Orthorhombic NbMoCo3Al3 from first principles

The starting structure is that of NbMoAl6 (P4/mmm), with 1/2 of the Al replaced by Co in one ordered arrangement.

Our DFT code relaxed the cell in r2SCAN, with our DFT code's soft PAW datasets, plane waves to 500 eV, Gaussian smearing of 0.1 eV. A copy was also relaxed with the hybrid HSE06 (our DFT code).

Computing times, on virtual CPUs of a shared AMD EPYC server
Method | k-points | One run
r2SCAN (our DFT code) | 9×14×5 | 2.4 min on 2 CPUs
MS-PBEl (VASP) | 9×14×5 | not given
r2SCAN (our DFT code, second run) | 9×14×5 | 2.6 min on 1 CPU
HSE06 (our DFT code) | 7×11×4 | 2.3 min on 8 CPUs
PBEsol+DMFT (w2dynamics) | 12×8×4 | not given
One run is the wall time to compute the 8-atom cell from scratch, at fixed geometry with those k-points, plus any analysis of its bands, orbitals and charges, which differs between methods. DMFT's k-points and times are for primitive cells, which can have fewer atoms, and one run covers its bands and all the iterations of its loop.

A machine-learned potential finds that this structure, once disturbed, distorts and gains at least 22 meV per atom. r2SCAN tends to overstate a metal's moments. HSE06 tends to make a metal's bands too wide and its moments too large, so a GGA is often nearer to measurement. The density of states is a broadened average over interpolated bands, and can be 20% or more from the value at the Fermi level itself. Bulk NbMoCo3Al3 was computed with parallel spins. At its relaxed geometry under PBEsol, the lower of two antiparallel starts ends within 15 meV per magnetic atom, so the true order is left open. That test may not hold for r2SCAN, which finds much larger moments.

Formation energy (eV/atom): r2SCAN gives −0.171, HSE06 gives −0.258
Spin moment per atom (μB): r2SCAN gives 0.58, HSE06 gives 0.70
Volume per atom (Å³): r2SCAN gives 13.68, HSE06 gives 13.99
Density of states at E_F (states/eV per atom): r2SCAN gives 0.52, HSE06 gives 0.31

It has no band gap in r2SCAN. It has none in HSE06 either. LDA in the program VASP disagrees on the density of states at E_F, giving 1.05 states/eV per atom. Local-orbital PBEsol in the program SIESTA disagrees on the density of states at E_F, giving 0.97 states/eV per atom. Dynamical mean-field theory (PBEsol+DMFT in w2dynamics; U = 7.3 eV and J = 0.88 eV on Co d; U = 3.2 eV and J = 0.53 eV on Mo d; U = 3 eV and J = 0.48 eV on Nb d) describes the paramagnet at 600 K. Such results depend on U and J. The paramagnet is a metal whose quasiparticles are damped, so its mass enhancement is rough. It has a mass enhancement of 2.2 and unscreened d moments of up to 1.1 μB.

At 0 K, the machine-learned potential SevenNet-0 finds it unstable, with imaginary vibration at the zone centre (down to 33i cm⁻¹).

The crystal is orthorhombic (Pmm2). Its primitive cell in JSON:
{"lattice_angstrom": [[4.3699, 0.0, 0.0], [0.0, 2.8986, 0.0], [0.0, 0.0, 8.64]], "species": ["Al", "Al", "Al", "Co", "Co", "Co", "Nb", "Mo"], "fractional": [[0.0, 0.5, 0.2558], [0.5, 0.0, 0.7814], [0.0, 0.5, 0.7252], [0.5, 0.5, 0.0177], [0.0, 0.0, 0.489], [0.5, 0.0, 0.2436], [0.5, 0.5, 0.4951], [0.0, 0.0, 0.9923]]}